Co5CuIn6 (Cmmm)

This crystal was modelled from Co5CuAl6 (Cmmm) by replacing Al by In.

The geometry is from PBEsol (our DFT code, 420 eV cutoff) under symmetry constraints. Values from the hybrid HSE06 (our DFT code), the machine-learned potential SevenNet-0 and r2SCAN (our DFT code) follow a separate relaxation.

Computing times, on virtual CPUs of a shared AMD EPYC server
Method | k-points | One run
PBEsol (our DFT code) | 8×8×5 | 3.5 min on 4 CPUs
r2SCAN (our DFT code) | 8×8×5 | 3.6 min on 2 CPUs
TM (VASP) | 8×8×5 | not given
HISS (our DFT code) | 8×8×5 | 4.3 min on 16 CPUs
HSE06 (our DFT code) | 8×8×5 | 3.1 min on 16 CPUs
SevenNet-0 | n/a | under 1 s on 1 CPU
PBEsol+DMFT (w2dynamics) | 8×6×8 | not given
One run is the wall time to compute the 12-atom cell from scratch, at fixed geometry with those k-points, plus any analysis of its bands, orbitals and charges, which differs between methods. DMFT's k-points and times are for primitive cells, which can have fewer atoms, and one run covers its bands and all the iterations of its loop.

HSE06 tends to make a metal's bands too wide and its moments too large, so a GGA is often nearer to measurement. The density of states is a broadened average over interpolated bands, and can be 20% or more from the value at the Fermi level itself. Bulk Co5CuIn6 was computed with parallel spins. At its relaxed geometry under PBEsol, the lower of two antiparallel starts ends within 15 meV per magnetic atom, so the true order is left open.

data_Co5CuIn6
_symmetry_space_group_name_H-M 'Cmmm'
_symmetry_Int_Tables_number 65
_cell_length_a 4.376
_cell_length_b 13.155
_cell_length_c 6.187
_cell_angle_alpha 90
_cell_angle_beta 90
_cell_angle_gamma 90
loop_
_atom_site_label
_atom_site_fract_x
_atom_site_fract_y
_atom_site_fract_z
In1 0 0.5 0.2461
In2 0 0.1693 0.2473
Co1 0 0 0
Co2 0 0.3366 0
Co3 0 0.3352 0.5
Cu1 0 0 0.5

At 0 K, r2SCAN finds no imaginary vibration at the zone centre. In PBEsol it is unstable against its elements.

Property | Method and value
Formation energy (eV/atom) | PBEsol gives 0.104, SevenNet-0 gives 0.138
Spin moment per atom (μB) | PBEsol gives 0.21, HSE06 gives 0.63, r2SCAN gives 0.43
Volume per atom (Å³) | PBEsol gives 14.84, SevenNet-0 gives 15.55
Bulk modulus (GPa) | PBEsol gives 139, SevenNet-0 gives 123
Density of states within 0.4 eV of E_F (states/eV per atom) | PBEsol gives 0.73, HSE06 gives 0.30, r2SCAN gives 0.52
Shear modulus (GPa) | PBEsol gives 52, SevenNet-0 gives 20
Debye temperature from elasticity (K) | PBEsol gives 312, SevenNet-0 gives 198

It has no band gap in PBEsol, and the states at the Fermi level are mainly Co d. It has none in HISS or HSE06 either. Dynamical mean-field theory (PBEsol+DMFT in w2dynamics; U = 7.3 eV and J = 0.88 eV on Co d) describes the paramagnet at 600 K. Such results depend on U and J. The paramagnet is a Fermi liquid. It has a mass enhancement of 1.8 and no large unscreened d moment.